Relaxed structures: HfZr2CN2

In HfZr2CN2, every Hf atom was replaced by V or Nb. Each began in the structure of HfZr2CN2, and the atoms and the lattice relaxed within its symmetry.

NbZr2CN2 (Immm), relaxed in PBE (Quantum ESPRESSO):
{"group": "Immm", "cell": {"a": 3.243, "b": 4.527, "c": 9.733}, "sites": [["C", "2a", 0, 0, 0], ["N", "4i", 0, 0, 0.3345], ["Nb", "2d", 0, 0.5, 0], ["Zr", "4j", 0, 0.5, 0.336]]}

NbZr2CN2 (Immm), held on the lattice of HfZr2CN2, relaxed in PBE (Quantum ESPRESSO):
{"group": "Immm", "cell": {"a": 3.264, "b": 4.609, "c": 9.816}, "sites": [["C", "2a", 0, 0, 0], ["N", "4i", 0, 0, 0.3346], ["Nb", "2d", 0, 0.5, 0], ["Zr", "4j", 0, 0.5, 0.3362]]}
